Relaxed structures: LiVSe3

In LiVSe3, a fraction x of the Se atoms was replaced by S. Every composition used one cell of 10 atoms with 6 of these sites, and the atoms and the lattice relaxed.

LiVSe3 (Cm), relaxed in HSE06:
{"group": "Cm", "cell": {"a": 12.868, "b": 3.889, "c": 5.828, "beta": 116.63}, "sites": [["Li", "2a", 0.4993, 0.5, 0.9802], ["Se", "2a", 0.0005, 0.5, 0.6917], ["Se", "2a", 0.1781, 0, 0.4446], ["Se", "2a", 0.31, 0.5, 0.0503], ["V", "2a", 0.1669, 0.5, 0.6677]]}

Li2V2Se5S (P1), relaxed in PBEsol (doubtful: it relaxed to a cell whose proportions differ from the given one's by over 8%):
10
Lattice="-3.8514 1.8998 -4.8568 -6.328 -1.8953 0.0826 -2.479 3.7938 4.9375" pbc="T T T"
Se -8.876 0.016 -2.653
Se -5.555 0.025 -1.537
V -9.668 1.904 -1.471
Se -5.565 3.771 -1.516
Li -6.511 1.893 -0.005
S -8.92 1.9 0.446
Se -2.563 0.004 0.459
Se -5.04 1.886 2.182
V -5.813 3.792 3.35
Li -8.849 1.904 4.897

Li2V2Se5S (P1), relaxed in r2SCAN:
10
Lattice="-3.9233 1.9438 -5.0596 -6.4153 -1.9376 0.0622 -2.4949 3.8785 5.1183" pbc="T T T"
Se -9.107 0.01 -2.769
V -9.817 1.944 -1.575
Se -5.634 0.018 -1.533
Se -5.625 3.865 -1.502
Li -6.53 1.935 -0.026
Se -2.565 0.005 0.35
S -8.987 1.945 0.305
Se -5.202 1.934 2.279
V -5.909 3.881 3.456
Li -8.905 1.947 5.071

LiVSeS2 (Cm), relaxed in HSE06:
{"group": "Cm", "cell": {"a": 12.515, "b": 3.731, "c": 5.667, "beta": 116.33}, "sites": [["Li", "2a", 0.0086, 0, 0.9789], ["S", "2a", 0.0036, 0.5, 0.7], ["S", "2a", 0.171, 0, 0.4477], ["Se", "2a", 0.3104, 0.5, 0.048], ["V", "2a", 0.161, 0.5, 0.6599]]}

LiVSeS2 (started in Cm), relaxed in PBEsol (doubtful: it relaxed to a cell whose proportions differ from the given one's by over 8%):
10
Lattice="-3.7163 1.8337 -4.862 -6.0797 -1.8329 0.0585 -2.3638 3.6667 4.92" pbc="T T T"
S -8.649 0.001 -2.64
V -9.374 1.834 -1.576
S -5.386 0 -1.522
S -5.386 3.667 -1.522
Li -5.968 1.833 -0.058
Se -2.466 0.001 0.393
Se -8.545 1.834 0.451
S -4.933 1.834 2.222
V -5.658 3.667 3.285
Li -8.332 1.833 4.862

LiVSeS2 (Cm), relaxed in r2SCAN:
{"group": "Cm", "cell": {"a": 12.502, "b": 3.735, "c": 5.579, "beta": 116.19}, "sites": [["Li", "2a", 0.4956, 0.5, 0.0234], ["S", "2a", 0.3265, 0.5, 0.5561], ["S", "2a", 0.4975, 0, 0.304], ["Se", "2a", 0.188, 0, 0.9413], ["V", "2a", 0.3375, 0, 0.3407]]}

Li2V2SeS5 (P1), relaxed in PBEsol (doubtful: it relaxed to a cell whose proportions differ from the given one's by over 8%):
10
Lattice="-3.707 1.8344 -4.8009 -6.0649 -1.8297 0.0598 -2.3604 3.6633 4.8586" pbc="T T T"
S -8.605 0.014 -2.609
S -5.348 0.021 -1.506
V -9.322 1.835 -1.52
S -5.351 3.645 -1.475
Li -6.094 1.825 -0.043
Se -2.448 0.008 0.419
S -8.532 1.831 0.38
S -4.92 1.823 2.177
V -5.619 3.665 3.246
Li -8.311 1.841 4.793

Li2V2SeS5 (P1), relaxed in r2SCAN:
10
Lattice="-3.7983 1.8673 -4.9341 -6.2038 -1.8607 0.0541 -2.409 3.7266 4.9851" pbc="T T T"
S -8.895 0.01 -2.686
V -9.541 1.868 -1.578
S -5.443 0.013 -1.478
S -5.427 3.717 -1.434
Li -6.2 1.857 -0.053
Se -2.476 0.007 0.34
S -8.673 1.868 0.286
S -5.114 1.86 2.239
V -5.764 3.729 3.325
Li -8.499 1.874 4.921

LiVS3 (P1), relaxed in HSE06:
10
Lattice="-3.7504 1.8604 -4.9567 -6.1667 -1.8595 0.0842 -2.417 3.7207 5.0411" pbc="T T T"
S -8.861 0.001 -2.653
V -3.311 0 -1.623
V -9.478 1.861 -1.539
S -5.379 0 -1.406
S -5.379 3.721 -1.406
Li -6.114 1.86 -0.011
S -2.445 0 0.214
S -8.612 1.861 0.298
S -5.111 1.861 2.304
Li -8.531 1.861 5.03

LiVS3 (P1), relaxed in PBEsol (doubtful: it relaxed to a cell whose proportions differ from the given one's by over 8%):
10
Lattice="-3.697 1.8318 -4.7433 -6.0422 -1.8279 0.0544 -2.3481 3.6617 4.7977" pbc="T T T"
S -8.568 0.005 -2.599
S -5.312 0.001 -1.465
V -9.264 1.835 -1.508
S -5.314 3.662 -1.465
Li -6.063 1.831 -0.053
S -2.448 0.002 0.342
S -8.491 1.835 0.396
S -4.872 1.834 2.145
V -5.568 3.664 3.235
Li -8.409 1.832 4.745

LiVS3 (P1), relaxed in r2SCAN:
10
Lattice="-3.7724 1.8592 -4.8864 -6.1594 -1.8602 0.0494 -2.3865 3.72 4.9363" pbc="T T T"
S -8.818 -0.001 -2.674
V -9.457 1.859 -1.564
S -5.387 0 -1.437
S -5.387 3.72 -1.437
Li -6.151 1.86 -0.054
S -2.455 -0.001 0.258
S -8.614 1.859 0.308
S -5.046 1.86 2.213
V -5.684 3.72 3.322
Li -8.538 1.86 4.882
